Relaxed structures: Cu2CdSiTe4

In Cu2CdSiTe4, one Cu atom in 8 was replaced by Be or B. All runs used one cell of 32 atoms, in which the atoms and the lattice relaxed.

Be substituting for Cu in Cu2CdSiTe4 (I-42m), 1 in 8, relaxed in r2SCAN (VASP):
{"group": "I-4", "cell": {"a": 8.711, "c": 23.707}, "sites": [["Be", "2b", 0, 0, 0.5], ["Cd", "8g", 0.2474, 0.7491, 0.8741], ["Cu", "2a", 0, 0, 0], ["Cu", "2c", 0, 0.5, 0.25], ["Cu", "2d", 0, 0.5, 0.75], ["Cu", "4e", 0, 0, 0.2471], ["Cu", "4f", 0, 0.5, 0.5019], ["Si", "8g", 0.2443, 0.7497, 0.6245], ["Te", "8g", 0.015, 0.244, 0.4445], ["Te", "8g", 0.0177, 0.7517, 0.6937], ["Te", "8g", 0.0183, 0.2492, 0.9424], ["Te", "8g", 0.0218, 0.7468, 0.1908]]}

Be substituting for Cu in Cu2CdSiTe4 (I-42m), 1 in 8, relaxed in PBEsol (Quantum ESPRESSO):
{"group": "I-4", "cell": {"a": 8.644, "c": 23.555}, "sites": [["Be", "2b", 0, 0, 0.5], ["Cd", "8g", 0.2481, 0.7484, 0.8743], ["Cu", "2a", 0, 0, 0], ["Cu", "2c", 0, 0.5, 0.25], ["Cu", "2d", 0, 0.5, 0.75], ["Cu", "4e", 0, 0, 0.2465], ["Cu", "4f", 0, 0.5, 0.5015], ["Si", "8g", 0.2438, 0.7499, 0.6245], ["Te", "8g", 0.0141, 0.2439, 0.4451], ["Te", "8g", 0.0163, 0.7522, 0.6945], ["Te", "8g", 0.0168, 0.2493, 0.9429], ["Te", "8g", 0.0202, 0.7464, 0.1911]]}

B substituting for Cu in Cu2CdSiTe4 (I-42m), 1 in 8, relaxed in r2SCAN (VASP) (doubtful: two programs disagree under PBEsol):
{"group": "I-4", "cell": {"a": 8.67, "c": 23.895}, "sites": [["B", "2b", 0, 0, 0.5], ["Cd", "8g", 0.2468, 0.252, 0.6244], ["Cu", "2a", 0, 0, 0], ["Cu", "2c", 0, 0.5, 0.25], ["Cu", "2d", 0, 0.5, 0.75], ["Cu", "4e", 0, 0, 0.2481], ["Cu", "4f", 0, 0.5, 0.5019], ["Si", "8g", 0.2477, 0.7505, 0.625], ["Te", "8g", 0.0164, 0.2366, 0.4467], ["Te", "8g", 0.0165, 0.7477, 0.1913], ["Te", "8g", 0.0185, 0.7511, 0.6931], ["Te", "8g", 0.0199, 0.2487, 0.9425]]}

B substituting for Cu in Cu2CdSiTe4 (I-42m), 1 in 8, relaxed in PBEsol (Quantum ESPRESSO) (doubtful: two programs disagree under PBEsol):
{"group": "I-4", "cell": {"a": 8.621, "c": 23.611}, "sites": [["B", "2b", 0, 0, 0.5], ["Cd", "8g", 0.2457, 0.2522, 0.6243], ["Cu", "2a", 0, 0, 0], ["Cu", "2c", 0, 0.5, 0.25], ["Cu", "2d", 0, 0.5, 0.75], ["Cu", "4e", 0, 0, 0.2462], ["Cu", "4f", 0, 0.5, 0.5014], ["Si", "8g", 0.2454, 0.752, 0.6245], ["Te", "8g", 0.014, 0.2362, 0.448], ["Te", "8g", 0.0159, 0.7461, 0.1909], ["Te", "8g", 0.0166, 0.7525, 0.6943], ["Te", "8g", 0.0192, 0.2491, 0.9432]]}
